Relaxed structures: Mn2SSe

Biaxial strain was applied to Mn2SSe in the (11-20) plane. Positive strain is tensile. Indices refer to the conventional cell of the ordered crystal (R-3m). On the cubic axes of the simpler crystal in which S and Se aren't told apart, (11-20) is of the type {110}. The atoms and the rest of the lattice relaxed, so that the only stress is the imposed one.

Mn2SSe (R-3m), spin-polarized, not the ground state, relaxed in PBEsol:
{"group": "R-3m", "cell": {"a": 3.581, "c": 17.6}, "sites": [["Mn", "6c", 0, 0, 0.2426], ["S", "3b", 0, 0, 0.5], ["Se", "3a", 0, 0, 0]]}

Mn2SSe (R-3m), +1.2% biaxial strain in the (11-20) plane, spin-polarized, not the ground state, relaxed in PBEsol:
{"group": "C2/m", "cell": {"a": 6.277, "b": 3.556, "c": 6.296, "beta": 109.41}, "sites": [["Mn", "4i", 0.2434, 0, 0.2291], ["S", "2b", 0, 0.5, 0], ["Se", "2c", 0, 0, 0.5]]}

Mn2SSe (R-3m), +2.4% biaxial strain in the (11-20) plane, spin-polarized, not the ground state, relaxed in PBEsol:
{"group": "C2/m", "cell": {"a": 6.352, "b": 3.531, "c": 6.37, "beta": 109.41}, "sites": [["Mn", "4i", 0.2438, 0, 0.2301], ["S", "2b", 0, 0.5, 0], ["Se", "2c", 0, 0, 0.5]]}

Mn2SSe (R-3m), +3.6% biaxial strain in the (11-20) plane, spin-polarized, not the ground state, relaxed in PBEsol:
{"group": "C2/m", "cell": {"a": 6.426, "b": 3.506, "c": 6.445, "beta": 109.41}, "sites": [["Mn", "4i", 0.2439, 0, 0.2309], ["S", "2b", 0, 0.5, 0], ["Se", "2c", 0, 0, 0.5]]}

Mn2SSe (R-3m), +3.6% biaxial strain in the (11-20) plane, other dimensions held, spin-polarized, not the ground state, relaxed in PBEsol:
{"group": "C2/m", "cell": {"a": 6.426, "b": 3.581, "c": 6.445, "beta": 109.41}, "sites": [["Mn", "4i", 0.2439, 0, 0.2317], ["S", "2b", 0, 0.5, 0], ["Se", "2c", 0, 0, 0.5]]}
